Relaxed structures: Ir3NiB3

One point defect at a time was put into Ir3NiB3: Ni vacancy; Ni-on-Ir antisite. The perfect cell has 28 atoms. Its lattice was held, and the atoms relaxed.

A neutral Ni vacancy in Ir3NiB3 (R-3), 28-atom cell, relaxed in r2SCAN:
{"group": "R3", "cell": {"a": 6.245, "c": 27.245}, "sites": [["B", "9b", 0.0093, 0.6362, 0.7862], ["B", "9b", 0.0176, 0.6457, 0.2843], ["B", "9b", 0.0376, 0.3393, 0.0481], ["B", "9b", 0.0455, 0.3459, 0.549], ["Ir", "9b", 0.0032, 0.7022, 0.2018], ["Ir", "9b", 0.0079, 0.7028, 0.6986], ["Ir", "9b", 0.0364, 0.3502, 0.9648], ["Ir", "9b", 0.0392, 0.3615, 0.4675], ["Ni", "3a", 0, 0, 0.0849], ["Ni", "3a", 0, 0, 0.4144], ["Ni", "3a", 0, 0, 0.5848]]}

A neutral Ni vacancy in Ir3NiB3 (R-3), 28-atom cell, relaxed in PBEsol:
{"group": "R3", "cell": {"a": 6.232, "c": 26.977}, "sites": [["B", "9b", 0.0015, 0.6198, 0.2826], ["B", "9b", 0.0119, 0.6363, 0.786], ["B", "9b", 0.0393, 0.3438, 0.048], ["B", "9b", 0.0591, 0.3501, 0.5507], ["Ir", "9b", 0.0042, 0.7133, 0.2027], ["Ir", "9b", 0.0138, 0.7061, 0.698], ["Ir", "9b", 0.0427, 0.3619, 0.4681], ["Ir", "9b", 0.0487, 0.3698, 0.964], ["Ni", "3a", 0, 0, 0.086], ["Ni", "3a", 0, 0, 0.4138], ["Ni", "3a", 0, 0, 0.5849]]}

A neutral Ni-on-Ir antisite in Ir3NiB3 (R-3), 28-atom cell, relaxed in r2SCAN:
28
Lattice="-6.2447 0 0 3.1224 5.4081 0 3.1224 1.8027 -9.0816" pbc="T T T"
Ir 0.99 1.636 -8.209
Ir 4.039 3.788 -8.23
Ir 1.194 5.485 -8.239
B -1.11 2.019 -7.783
B 1.937 3.498 -7.785
B -0.845 5.387 -7.831
Ni 0 3.644 -6.879
Ni -3.112 1.812 -6.783
B 1.201 1.957 -5.83
B -2.018 3.405 -5.842
B 0.839 5.454 -5.848
Ir -0.88 1.675 -5.447
Ir 2.14 3.783 -5.438
Ir -1.242 5.363 -5.426
Ir 0.922 5.53 -3.651
Ir 1.255 1.808 -3.568
Ir -2.14 3.359 -3.597
B -0.81 1.718 -3.217
B 2.008 3.775 -3.191
B -1.168 5.192 -3.224
Ni 3.071 5.319 -2.257
Ni 0.057 3.62 -2.185
B 0.814 1.865 -1.31
B -1.975 3.799 -1.323
B 1.129 5.189 -1.281
Ir -4.111 0.221 -0.94
Ir -1.258 1.778 -0.942
Ni 2.193 3.466 -0.887

A neutral Ni-on-Ir antisite in Ir3NiB3 (R-3), 28-atom cell, relaxed in PBEsol:
28
Lattice="-6.2321 0 0 3.116 5.3971 0 3.116 1.799 -8.9923" pbc="T T T"
Ir 4.021 3.801 -8.15
Ir 1.222 5.474 -8.146
Ir 4.099 7.002 -8.128
B -1.115 2.03 -7.691
B 1.933 3.469 -7.688
B -0.819 5.374 -7.738
Ni -0.001 3.628 -6.816
Ni -3.107 1.813 -6.715
B 1.199 1.97 -5.796
B -2.008 3.387 -5.803
B 0.82 5.443 -5.808
Ir -0.872 1.653 -5.391
Ir 2.139 3.798 -5.383
Ir -1.259 5.35 -5.38
Ir -2.148 3.341 -3.566
Ir 0.902 5.537 -3.606
Ir 1.27 1.816 -3.544
B -0.795 1.726 -3.169
B -1.18 5.175 -3.181
B 1.993 3.782 -3.131
Ni 0.047 3.607 -2.158
Ni 3.073 5.322 -2.243
B 0.798 1.853 -1.313
B -1.968 3.8 -1.319
B 1.142 5.158 -1.289
Ir -4.091 0.236 -0.928
Ir -1.279 1.767 -0.927
Ni -4.017 3.435 -0.886
